Relaxed structures: Nb2GeSe

Films of Nb2GeSe with (100) faces were cut to different thicknesses. Each has the bulk's composition, and bare surfaces. Indices refer to the conventional cell of the ordered crystal (Imm2). On the tetragonal axes of the simpler crystal in which Ge and Se aren't told apart, (100) is of the type {100}. The in-plane lattice was held at the bulk's, and all atoms relaxed.

The (100) surface of Nb2GeSe (Imm2), 3.4 Å film, relaxed in PBE (Quantum ESPRESSO):
8
Lattice="11.6975 0 0 0 3.5555 0 0 0 14.7172" pbc="T T F"
Se 4.5 1.778 5.004
Nb 5.682 0 6.56
Nb 9.533 0 7.328
Ge 7.596 1.778 7.254
Nb 3.684 1.778 7.389
Ge 1.747 0 7.464
Nb 11.531 1.778 8.157
Se 10.349 0 9.713

The (100) surface of Nb2GeSe (Imm2), 5.2 Å film, relaxed in PBE (Quantum ESPRESSO):
12
Lattice="11.6975 0 0 0 3.5555 0 0 0 16.4343" pbc="T T F"
Se 4.862 1.778 6.531
Nb 11.517 1.778 6.509
Ge 1.769 0 6.556
Nb 9.072 0 6.59
Nb 5.825 0 8.217
Se 10.9 0 8.217
Nb 2.853 1.778 8.217
Ge 7.914 1.778 8.217
Nb 9.072 0 9.845
Ge 1.769 0 9.878
Se 4.862 1.778 9.904
Nb 11.517 1.778 9.925

The (100) surface of Nb2GeSe (Imm2), 6.9 Å film, relaxed in PBE (Quantum ESPRESSO):
16
Lattice="11.6975 0 0 0 3.5555 0 0 0 18.1515" pbc="T T F"
Se 4.923 1.778 6.23
Ge 1.634 0 6.556
Nb 9.109 0 6.791
Nb 11.424 1.778 6.812
Nb 5.897 0 7.923
Nb 2.922 1.778 7.967
Ge 7.917 1.778 8.315
Se 10.796 0 8.588
Se 4.947 1.778 9.564
Ge 2.068 0 9.837
Nb 8.77 0 10.185
Nb 0.049 1.778 10.228
Nb 5.575 0 11.34
Nb 3.26 1.778 11.361
Ge 7.483 1.778 11.596
Se 10.772 0 11.922
